Relaxed structures: SrRh2Zn

In SrRh2Zn, every Rh atom was replaced by Cu, Ir or Au. Each began in the structure of SrRh2Zn, and the atoms and the lattice relaxed within its symmetry.

SrRh2Zn (R-3m), relaxed in optPBE-vdW (VASP):
{"group": "R-3m", "cell": {"a": 4.457, "c": 15.877}, "sites": [["Rh", "6c", 0, 0, 0.1817], ["Sr", "3a", 0, 0, 0], ["Zn", "3b", 0, 0, 0.5]]}

SrRh2Zn (R-3m), relaxed in HSE06 (our DFT code):
{"group": "R-3m", "cell": {"a": 4.424, "c": 15.711}, "sites": [["Rh", "6c", 0, 0, 0.1798], ["Sr", "3a", 0, 0, 0], ["Zn", "3b", 0, 0, 0.5]]}

SrRh2Zn (R-3m), relaxed in vdW-DF-cx (SIESTA):
{"group": "R-3m", "cell": {"a": 4.395, "c": 15.425}, "sites": [["Rh", "6c", 0, 0, 0.1827], ["Sr", "3a", 0, 0, 0], ["Zn", "3b", 0, 0, 0.5]]}

SrCu2Zn (R-3m), relaxed in PBEsol (our DFT code) (doubtful: two programs disagree under PBEsol):
{"group": "R-3m", "cell": {"a": 4.229, "c": 15.54}, "sites": [["Cu", "6c", 0, 0, 0.1894], ["Sr", "3a", 0, 0, 0], ["Zn", "3b", 0, 0, 0.5]]}

SrCu2Zn (R-3m), relaxed in r2SCAN+D3(BJ)-ATM (our DFT code):
{"group": "R-3m", "cell": {"a": 4.235, "c": 15.62}, "sites": [["Cu", "6c", 0, 0, 0.1892], ["Sr", "3a", 0, 0, 0], ["Zn", "3b", 0, 0, 0.5]]}

SrCu2Zn (R-3m), relaxed in vdW-DF-cx (SIESTA):
{"group": "R-3m", "cell": {"a": 4.234, "c": 15.413}, "sites": [["Cu", "6c", 0, 0, 0.1914], ["Sr", "3a", 0, 0, 0], ["Zn", "3b", 0, 0, 0.5]]}

SrIr2Zn (R-3m), relaxed in r2SCAN+D3(BJ)-ATM (our DFT code):
{"group": "R-3m", "cell": {"a": 4.404, "c": 16.093}, "sites": [["Ir", "6c", 0, 0, 0.1782], ["Sr", "3a", 0, 0, 0], ["Zn", "3b", 0, 0, 0.5]]}

SrIr2Zn (R-3m), relaxed in vdW-DF-cx (SIESTA):
{"group": "R-3m", "cell": {"a": 4.396, "c": 15.747}, "sites": [["Ir", "6c", 0, 0, 0.1809], ["Sr", "3a", 0, 0, 0], ["Zn", "3b", 0, 0, 0.5]]}

SrAu2Zn (R-3m), relaxed in PBEsol (our DFT code) (doubtful: two programs disagree under PBEsol):
{"group": "R-3m", "cell": {"a": 4.502, "c": 15.583}, "sites": [["Au", "6c", 0, 0, 0.2046], ["Sr", "3a", 0, 0, 0], ["Zn", "3b", 0, 0, 0.5]]}

SrAu2Zn (R-3m), relaxed in optPBE-vdW (VASP):
{"group": "R-3m", "cell": {"a": 4.612, "c": 15.706}, "sites": [["Au", "6c", 0, 0, 0.2108], ["Sr", "3a", 0, 0, 0], ["Zn", "3b", 0, 0, 0.5]]}

SrAu2Zn (R-3m), relaxed in r2SCAN+D3(BJ)-ATM (our DFT code):
{"group": "R-3m", "cell": {"a": 4.511, "c": 15.715}, "sites": [["Au", "6c", 0, 0, 0.206], ["Sr", "3a", 0, 0, 0], ["Zn", "3b", 0, 0, 0.5]]}

SrAu2Zn (R-3m), relaxed in HSE06 (our DFT code):
{"group": "R-3m", "cell": {"a": 4.585, "c": 15.794}, "sites": [["Au", "6c", 0, 0, 0.2034], ["Sr", "3a", 0, 0, 0], ["Zn", "3b", 0, 0, 0.5]]}

SrAu2Zn (R-3m), relaxed in vdW-DF-cx (SIESTA):
{"group": "R-3m", "cell": {"a": 4.504, "c": 15.252}, "sites": [["Au", "6c", 0, 0, 0.2089], ["Sr", "3a", 0, 0, 0], ["Zn", "3b", 0, 0, 0.5]]}

SrAu2Zn (R-3m), held on the lattice of SrRh2Zn, relaxed in r2SCAN (our DFT code):
{"group": "R-3m", "cell": {"a": 4.403, "c": 15.843}, "sites": [["Au", "6c", 0, 0, 0.2085], ["Sr", "3a", 0, 0, 0], ["Zn", "3b", 0, 0, 0.5]]}

SrAu2Zn (R-3m), held on the lattice of SrRh2Zn, relaxed in PBEsol (our DFT code):
{"group": "R-3m", "cell": {"a": 4.38, "c": 15.692}, "sites": [["Au", "6c", 0, 0, 0.2078], ["Sr", "3a", 0, 0, 0], ["Zn", "3b", 0, 0, 0.5]]}

SrAu2Zn (R-3m), held on the lattice of SrRh2Zn, relaxed in r2SCAN+D3(BJ)-ATM (our DFT code):
{"group": "R-3m", "cell": {"a": 4.393, "c": 15.725}, "sites": [["Au", "6c", 0, 0, 0.2089], ["Sr", "3a", 0, 0, 0], ["Zn", "3b", 0, 0, 0.5]]}

SrAu2Zn (R-3m), held on the lattice of SrRh2Zn, relaxed in vdW-DF-cx (SIESTA):
{"group": "R-3m", "cell": {"a": 4.395, "c": 15.425}, "sites": [["Au", "6c", 0, 0, 0.211], ["Sr", "3a", 0, 0, 0], ["Zn", "3b", 0, 0, 0.5]]}
